Relaxed structures: In2GaAs2Sb

Films of In2GaAs2Sb with (100) faces were cut to different thicknesses. Each has the bulk's composition, and bare surfaces. Indices refer to the conventional cell of the ordered crystal (I-4m2). The in-plane lattice was held at the bulk's, and all atoms relaxed.

The (100) surface of In2GaAs2Sb (I-4m2), 4.3 Å film, relaxed in r2SCAN:
12
Lattice="4.3199 0 0 0 18.388 0 0 0 15.1495" pbc="T T F"
Sb 0 4.496 5.602
As 0 16.565 6.386
As 0 10.436 6.725
In 2.16 3.23 6.788
Ga 2.16 9.417 7.525
In 2.16 15.617 7.535
Ga 0 0.223 7.624
In 0 6.423 7.615
As 2.16 1.242 8.424
In 0 12.424 8.362
As 2.16 7.371 8.764
Sb 2.16 13.69 9.547

The (100) surface of In2GaAs2Sb (I-4m2), 4.3 Å film, relaxed in PBEsol:
12
Lattice="4.3082 0 0 0 18.2742 0 0 0 15.1495" pbc="T T F"
Sb 0 4.472 5.61
As 0 16.454 6.357
As 0 10.368 6.713
In 2.154 3.215 6.801
Ga 2.154 9.359 7.538
In 2.154 15.523 7.526
Ga 0 0.222 7.612
In 0 6.386 7.624
In 0 12.352 8.348
As 2.154 1.23 8.436
As 2.154 7.317 8.793
Sb 2.154 13.609 9.54

The (100) surface of In2GaAs2Sb (I-4m2), 6.4 Å film, relaxed in r2SCAN:
18
Lattice="4.3199 0 0 0 18.388 0 0 0 17.2989" pbc="T T F"
Sb 0 4.672 6.057
As 0 10.44 6.299
As 0 17.178 6.375
In 2.16 3.149 6.861
In 2.16 15.777 6.865
Ga 2.16 9.324 6.958
As 2.16 1.207 8.649
In 0 5.94 8.649
As 2.16 7.543 8.649
In 0 11.743 8.649
Sb 2.16 13.565 8.649
Ga 0 18.207 8.649
Ga 2.16 9.324 10.341
In 2.16 3.149 10.438
In 2.16 15.777 10.434
As 0 17.178 10.924
As 0 10.44 10.999
Sb 0 4.672 11.242

The (100) surface of In2GaAs2Sb (I-4m2), 6.4 Å film, relaxed in PBEsol:
18
Lattice="4.3082 0 0 0 18.2742 0 0 0 17.2989" pbc="T T F"
Sb 0 4.651 6.063
As 0 10.39 6.295
As 0 17.077 6.37
In 2.154 3.14 6.884
In 2.154 15.68 6.886
Ga 2.154 9.276 6.971
As 2.154 1.186 8.649
In 0 5.884 8.649
As 2.154 7.483 8.649
In 0 11.652 8.649
Sb 2.154 13.467 8.649
Ga 0 18.073 8.649
Ga 2.154 9.276 10.328
In 2.154 3.14 10.415
In 2.154 15.68 10.413
As 0 17.077 10.929
As 0 10.39 11.004
Sb 0 4.651 11.236

The (100) surface of In2GaAs2Sb (I-4m2), 8.6 Å film, relaxed in r2SCAN:
24
Lattice="4.3199 0 0 0 18.388 0 0 0 19.4484" pbc="T T F"
Sb 0 4.64 6.132
As 0 10.273 6.196
As 0 17.344 6.367
In 2.16 15.964 6.898
Ga 2.16 9.285 7.04
In 2.16 3.218 7.132
In 0 11.879 8.307
Sb 2.16 13.652 8.464
In 0 6.064 8.588
Ga 0 18.319 8.627
As 2.16 7.621 8.82
As 2.16 1.262 8.856
As 0 10.456 10.592
As 0 16.815 10.629
Ga 2.16 9.125 10.821
In 2.16 15.258 10.86
Sb 0 4.458 10.985
In 2.16 2.685 11.141
In 0 12.412 12.316
Ga 0 0.091 12.408
In 0 6.77 12.55
As 2.16 8.15 13.082
As 2.16 1.079 13.253
Sb 2.16 13.834 13.317

The (100) surface of In2GaAs2Sb (I-4m2), 8.6 Å film, relaxed in PBEsol:
24
Lattice="4.3082 0 0 0 18.2742 0 0 0 19.4484" pbc="T T F"
Sb 0 4.61 6.137
As 0 10.225 6.187
As 0 17.236 6.366
In 2.154 15.865 6.932
Ga 2.154 9.244 7.049
In 2.154 3.212 7.166
In 0 11.798 8.311
Sb 2.154 13.56 8.486
In 0 6.021 8.585
Ga 0 18.197 8.629
As 2.154 7.568 8.82
As 2.154 1.245 8.867
As 0 10.382 10.581
As 0 16.706 10.628
Ga 2.154 9.06 10.819
In 2.154 15.158 10.864
Sb 0 4.423 10.962
In 2.154 2.661 11.138
In 0 12.349 12.283
Ga 0 0.106 12.399
In 0 6.728 12.516
As 2.154 8.099 13.082
As 2.154 1.088 13.261
Sb 2.154 13.747 13.312

The (100) surface of In2GaAs2Sb (I-4m2), 10.7 Å film, relaxed in r2SCAN:
30
Lattice="4.3199 0 0 0 18.388 0 0 0 21.5978" pbc="T T F"
Sb 0 4.667 6.008
As 0 10.494 6.298
As 0 17.255 6.433
In 2.16 15.885 6.927
In 2.16 3.232 6.982
Ga 2.16 9.447 7.046
In 0 6.137 8.447
In 0 11.863 8.582
Sb 2.16 13.637 8.566
As 2.16 1.244 8.681
As 2.16 7.674 8.71
Ga 0 18.302 8.669
In 2.16 2.815 10.799
Sb 0 4.565 10.799
Ga 2.16 9.016 10.799
As 0 10.374 10.799
In 2.16 15.391 10.799
As 0 16.973 10.799
As 2.16 1.244 12.917
As 2.16 7.674 12.887
Ga 0 18.302 12.928
In 0 11.863 13.016
Sb 2.16 13.637 13.032
In 0 6.137 13.151
In 2.16 3.232 14.616
Ga 2.16 9.447 14.552
In 2.16 15.885 14.671
As 0 17.255 15.165
As 0 10.494 15.3
Sb 0 4.667 15.59

The (100) surface of In2GaAs2Sb (I-4m2), 10.7 Å film, relaxed in PBEsol:
30
Lattice="4.3082 0 0 0 18.2742 0 0 0 21.5978" pbc="T T F"
Sb 0 4.639 6.02
As 0 10.454 6.299
As 0 17.149 6.442
In 2.154 3.224 7.018
In 2.154 15.787 6.966
Ga 2.154 9.409 7.059
In 0 6.095 8.449
In 0 11.777 8.597
Sb 2.154 13.54 8.583
As 2.154 1.228 8.691
As 2.154 7.622 8.709
Ga 0 18.181 8.679
In 2.154 2.802 10.799
Sb 0 4.545 10.799
Ga 2.154 8.948 10.799
As 0 10.294 10.799
In 2.154 15.292 10.799
As 0 16.86 10.799
As 2.154 1.228 12.907
As 2.154 7.622 12.889
Ga 0 18.181 12.919
In 0 11.777 13
Sb 2.154 13.54 13.015
In 0 6.095 13.149
Ga 2.154 9.409 14.539
In 2.154 3.224 14.58
In 2.154 15.787 14.632
As 0 17.149 15.156
As 0 10.454 15.299
Sb 0 4.639 15.578
